Computed properties of TiRu7 (Fmm2)

TiRu7 was built from MoRu7 (Fmm2; itself made from Ru by substitution) by replacing Mo by Ti.

How was it computed?
Our DFT code relaxed the cell in r2SCAN, with our DFT code's soft PAW datasets, plane waves to 500 eV, Gaussian smearing of 0.1 eV. A copy was also relaxed with PBEsol (our DFT code).

Computing times, on virtual CPUs of a shared AMD EPYC server
Method | k-points | One run
r2SCAN (our DFT code) | 9×9×9 | 2.6 min on 1 CPU
PBEsol (our DFT code) | 9×9×9 | 91 s on 1 CPU
TM (VASP) | 9×9×9 | not given
r2SCAN+D3(BJ) (our DFT code) | 9×9×9 | 97 s on 1 CPU
HSE06 (our DFT code) | 7×7×7 | 97 s on 6 CPUs
One run is the wall time to compute the 8-atom cell from scratch, at fixed geometry with those k-points, plus any analysis of its bands, orbitals and charges, which differs between methods.

The resistivity is only the part that phonons cause in a perfect, ordered crystal, by the Boltzmann equation with harmonic phonons and no thermal expansion. In tests, half of 74 compounds measured 1.1 to 2 times r2SCAN's value, or 1.2 to 2.1 times PBEsol's, in part from their defects. A quarter measured more, carbides often several times as much, and a few about a third less than was computed. The mean over directions is the inverse of the mean conductivity, and is near a polycrystal's value.

Where are the atoms?
The crystal is orthorhombic (Fmm2). Its primitive cell in extended XYZ format, in Å:
8
Lattice="0 4.3039 4.6757 2.724 0 4.6757 2.724 4.3039 0" pbc="T T T"
Ti 2.724 4.304 4.34
Ru 4.096 4.304 6.657
Ru 2.724 2.111 2.709
Ru 1.352 4.304 6.657
Ru 2.724 6.496 2.709
Ru 1.362 2.152 0.358
Ru 2.724 4.304 8.942
Ru 4.086 6.456 5.033

What is known of its stability?
At 0 K, r2SCAN finds no imaginary vibration in a supercell of 64 atoms.

What does the calculation predict?
Method | Formation energy (eV/atom) | Volume per atom (Å³) | Resistivity from phonons at 300 K (mean over directions), in μΩ cm | Bulk modulus (GPa)
r2SCAN | −0.162 | 13.70 | 27.2 | n/a
PBEsol | −0.148 | 13.51 | 24.8 | 312

It has no band gap in r2SCAN, and the states at the Fermi level are mainly Ru d. It has none in HSE06 either.